Relaxed structures: CaFe2O4

A uniaxial stress strained CaFe2O4 along [001]. Positive strain is tensile. Indices refer to the conventional cell of the ordered crystal (Cmcm). The atoms and the rest of the lattice relaxed, so that the only stress is the imposed one.

CaFe2O4 (Cmcm), spin-polarized, relaxed in PBEsol (GPAW):
{"group": "Cmcm", "cell": {"a": 3.057, "b": 9.577, "c": 9.732}, "sites": [["Ca", "4c", 0, 0.3852, 0.25], ["Fe", "8f", 0, 0.1279, 0.0657], ["O", "4b", 0, 0.5, 0], ["O", "4c", 0, 0.067, 0.25], ["O", "8f", 0, 0.2293, 0.6055]]}

CaFe2O4 (Cmcm), -2% uniaxial strain along [001], spin-polarized, relaxed in PBEsol (GPAW):
{"group": "Cmcm", "cell": {"a": 3.1, "b": 9.499, "c": 9.538}, "sites": [["Ca", "4c", 0, 0.3836, 0.25], ["Fe", "8f", 0, 0.1258, 0.0639], ["O", "4b", 0, 0.5, 0], ["O", "4c", 0, 0.0632, 0.25], ["O", "8f", 0, 0.2322, 0.6053]]}

CaFe2O4 (Cmcm), -1% uniaxial strain along [001], spin-polarized, relaxed in PBEsol (GPAW):
{"group": "Cmcm", "cell": {"a": 3.068, "b": 9.567, "c": 9.635}, "sites": [["Ca", "4c", 0, 0.3848, 0.25], ["Fe", "8f", 0, 0.1272, 0.0651], ["O", "4b", 0, 0.5, 0], ["O", "4c", 0, 0.0654, 0.25], ["O", "8f", 0, 0.2305, 0.6055]]}

CaFe2O4 (Cmcm), +1% uniaxial strain along [001], spin-polarized, relaxed in PBEsol (GPAW):
{"group": "Cmcm", "cell": {"a": 3.048, "b": 9.562, "c": 9.83}, "sites": [["Ca", "4c", 0, 0.3851, 0.25], ["Fe", "8f", 0, 0.1284, 0.0662], ["O", "4b", 0, 0.5, 0], ["O", "4c", 0, 0.0682, 0.25], ["O", "8f", 0, 0.2285, 0.6053]]}

CaFe2O4 (Cmcm), +2% uniaxial strain along [001], spin-polarized, relaxed in PBEsol (GPAW):
{"group": "Cmcm", "cell": {"a": 3.041, "b": 9.536, "c": 9.927}, "sites": [["Ca", "4c", 0, 0.3847, 0.25], ["Fe", "8f", 0, 0.1286, 0.0666], ["O", "4b", 0, 0.5, 0], ["O", "4c", 0, 0.0693, 0.25], ["O", "8f", 0, 0.228, 0.605]]}

CaFe2O4 (Cmcm), +2% uniaxial strain along [001], other dimensions held, spin-polarized, relaxed in PBEsol (GPAW):
{"group": "Cmcm", "cell": {"a": 3.057, "b": 9.577, "c": 9.927}, "sites": [["Ca", "4c", 0, 0.3855, 0.25], ["Fe", "8f", 0, 0.1291, 0.0664], ["O", "4b", 0, 0.5, 0], ["O", "4c", 0, 0.0698, 0.25], ["O", "8f", 0, 0.2274, 0.6053]]}
